Relaxed structures: MnFeCoSn

A uniaxial stress strained MnFeCoSn along [110]. Positive strain is tensile. The atoms and the rest of the lattice relaxed, so that the only stress is the imposed one.

MnFeCoSn (F-43m), -0.75% uniaxial strain along [110], spin-polarized, relaxed in PBEsol (VASP):
{"group": "Imm2", "cell": {"a": 4.127, "b": 4.155, "c": 5.914}, "sites": [["Co", "2b", 0, 0.5, 0.7506], ["Fe", "2b", 0, 0.5, 0.2493], ["Mn", "2a", 0, 0, 0.5001], ["Sn", "2a", 0, 0, 0]]}

MnFeCoSn (F-43m), -1.5% uniaxial strain along [110], spin-polarized, relaxed in PBEsol (VASP):
{"group": "Imm2", "cell": {"a": 4.096, "b": 4.15, "c": 5.952}, "sites": [["Co", "2b", 0, 0.5, 0.7511], ["Fe", "2b", 0, 0.5, 0.2486], ["Mn", "2a", 0, 0, 0.5002], ["Sn", "2a", 0, 0, 0.0001]]}

MnFeCoSn (F-43m), -2.25% uniaxial strain along [110], spin-polarized, relaxed in PBEsol (VASP):
{"group": "Imm2", "cell": {"a": 4.065, "b": 4.145, "c": 5.991}, "sites": [["Co", "2b", 0, 0.5, 0.7517], ["Fe", "2b", 0, 0.5, 0.2479], ["Mn", "2a", 0, 0, 0.5003], ["Sn", "2a", 0, 0, 0.0001]]}

MnFeCoSn (F-43m), -2.25% uniaxial strain along [110], other dimensions held, spin-polarized, relaxed in PBEsol (VASP):
{"group": "Imm2", "cell": {"a": 4.065, "b": 4.158, "c": 5.881}, "sites": [["Co", "2b", 0, 0.5, 0.2481], ["Fe", "2b", 0, 0.5, 0.7524], ["Mn", "2a", 0, 0, 0.4997], ["Sn", "2a", 0, 0, 0.9999]]}
